Computed properties of Pb2Si3C5 (P3m1)

Pb2Si3C5 was modelled from Sn2Si3C5 (P3m1; itself made from SiC by substitution) by replacing Sn by Pb.

We optimised the atoms and lattice with plane-wave PBE in GPAW, keeping the symmetry. We then ran the hybrid HSE06 (VASP) on the result. For comparison we relaxed it with the machine-learned potential PET-OMat-S.

Computing times, on virtual CPUs of a shared server
Method | k-points | One run
PBE (GPAW) | 9×9×2 | 2.5 min on 2 CPUs
LAK (VASP) | 9×9×2 | not given
HSE06 (VASP) | 5×5×1 | not given
PET-OMat-S | n/a | under 1 s on 1 CPU
One run is the wall time to compute the 10-atom cell from scratch, at fixed geometry with those k-points, plus any analysis of its bands, orbitals and charges, which differs between methods.

Spin-orbit coupling is left out of the properties listed below, though the crystal holds Pb. The formation energy's elemental references include diamond-cubic C.

data_Pb2Si3C5
_symmetry_space_group_name_H-M 'P3m1'
_symmetry_Int_Tables_number 156
_cell_length_a 3.351
_cell_length_b 3.351
_cell_length_c 13.955
_cell_angle_alpha 90
_cell_angle_beta 90
_cell_angle_gamma 120
loop_
_atom_site_label
_atom_site_fract_x
_atom_site_fract_y
_atom_site_fract_z
C1 0.3333 0.6667 0.9397
C2 0.6667 0.3333 0.3451
C3 0 0 0.1148
C4 0.3333 0.6667 0.5828
C5 0 0 0.7595
Si1 0.3333 0.6667 0.8029
Si2 0 0 0.9823
Si3 0 0 0.6226
Pb1 0.3333 0.6667 0.4154
Pb2 0.6667 0.3333 0.1849

Si has 4 C at 1.85 to 2.03 Å; Pb has 4 C at 2.17 to 2.34 Å.

At 0 K, PET-OMat-S finds no imaginary vibration in a supercell of 40 atoms. In PBE it is unstable against its elements.

Property | PBE | HSE06 | PET-OMat-S
Band gap (eV) | 0.27 | 0.99 | n/a
Formation energy (eV/atom) | 0.680 | n/a | 0.690
Volume per atom (Å³) | 13.57 | n/a | 13.58
Bulk modulus (GPa) | n/a | n/a | 141

The PBE gap is so narrow that the bands may be crossed or inverted.